Crystal record: Sr3In3Ge2NbO14 (P321)

Sr3In3Ge2NbO14 was built from Sr3Ga3Ge2NbO14 (P321) by replacing Ga by In.

How was it computed?
Structure relaxed by HSE06 in the program VASP. Relaxed separately: r2SCAN (VASP) and the machine-learned potential MACE-MPA-0.

Computing times, on virtual CPUs of a shared Intel Xeon server
Method | k-points | One run
HSE06 (VASP) | 2×2×3 | 17 min on 16 CPUs
r2SCAN (VASP) | 3×3×4 | 4.6 min on 4 CPUs
LMBJ (VASP) | 3×3×4 | 22 min on 4 CPUs
r2SCAN0 (VASP) | 2×2×2 | 7 min on 16 CPUs
HSE06+BSE (VASP) | 3×3×5 | 30 min on 16 CPUs
MACE-MPA-0 | n/a | under 1 s on 1 CPU
One run is the wall time to compute the 23-atom cell from scratch, at fixed geometry with those k-points, plus any analysis of its bands, orbitals and charges, which differs between methods. Semilocal runs correct the energies, forces and stresses of HSE06 (VASP) for a coarse k-mesh, and a single run's time leaves them out. The time of a method with +BSE in its name includes its semilocal bands and screening, but not the run whose gap it borrows.

A machine-learned potential finds that this structure, once disturbed, distorts and gains at least 8 meV per atom. The HSE06 k-mesh is coarse, which can put its gap about 0.05 eV off.

Where are the atoms?
The crystal is trigonal (P321). Its primitive cell in extended XYZ format, in Å:
23
Lattice="8.6005 0 0 -4.3003 7.4483 0 0 0 5.3487" pbc="T T T"
O 0 4.966 4.116
O 4.3 2.483 1.233
O -0.404 1.513 4.126
O 3.192 6.342 4.126
O -2.788 7.041 4.126
O 1.512 0.407 1.223
O 3.897 5.935 1.223
O 7.492 1.106 1.223
O -1.592 5.072 1.634
O 0.703 3.534 1.634
O 0.888 6.291 1.634
O 5.189 1.158 3.715
O 2.708 2.376 3.715
O 5.004 3.915 3.715
In 6.556 0 2.674
In -3.278 5.678 2.674
In 1.022 1.77 2.674
Ge 0 4.966 2.395
Ge 4.3 2.483 2.954
Sr 3.643 0 0
Sr -1.822 3.155 0
Sr 2.479 4.293 0
Nb 0 0 0

What does the calculation predict?
Property | HSE06 | r2SCAN | MACE-MPA-0
Band gap (eV) | 4.41 | 3.26 | n/a
Formation energy (eV/atom) | −2.311 | −2.456 | −2.338
Volume per atom (Å³) | 14.90 | 14.88 | 15.52
Harmonic-mean electron mass (m_e) | n/a | 0.489 | n/a
Harmonic-mean hole mass (m_e) | n/a | 4.68 | n/a

In HSE06 the valence edge is mainly O p. Excitons were added by the Bethe-Salpeter equation (HSE06+BSE, in VASP), on PBEsol bands moved rigidly to the gap of HSE06. In tests, such excitons' binding energies lay up to 35% above those of published calculations. The ions are held still. In a polar crystal their screening weakens the real binding, at times severalfold if it is well under 1 eV. The equation's k-mesh and limited bands can put its refractive index 5% off, or 10% near the absorption edge. HSE06's gap is often 1 to 3 eV too narrow in a wide-gap crystal, and about 1 eV in a thin film, which puts the excitons too low by as much, and an index up to 15% too high. In HSE06+BSE, the lowest direct exciton's binding energy is 0.69 eV, the lowest bright exciton's energy is 3.80 eV and the mean refractive index at 589 nm is 2.01. The binding energy counts from the smallest direct gap, and that exciton is dark or weak.

What is known of its stability?
At 0 K, MACE-MPA-0 finds it unstable against strain.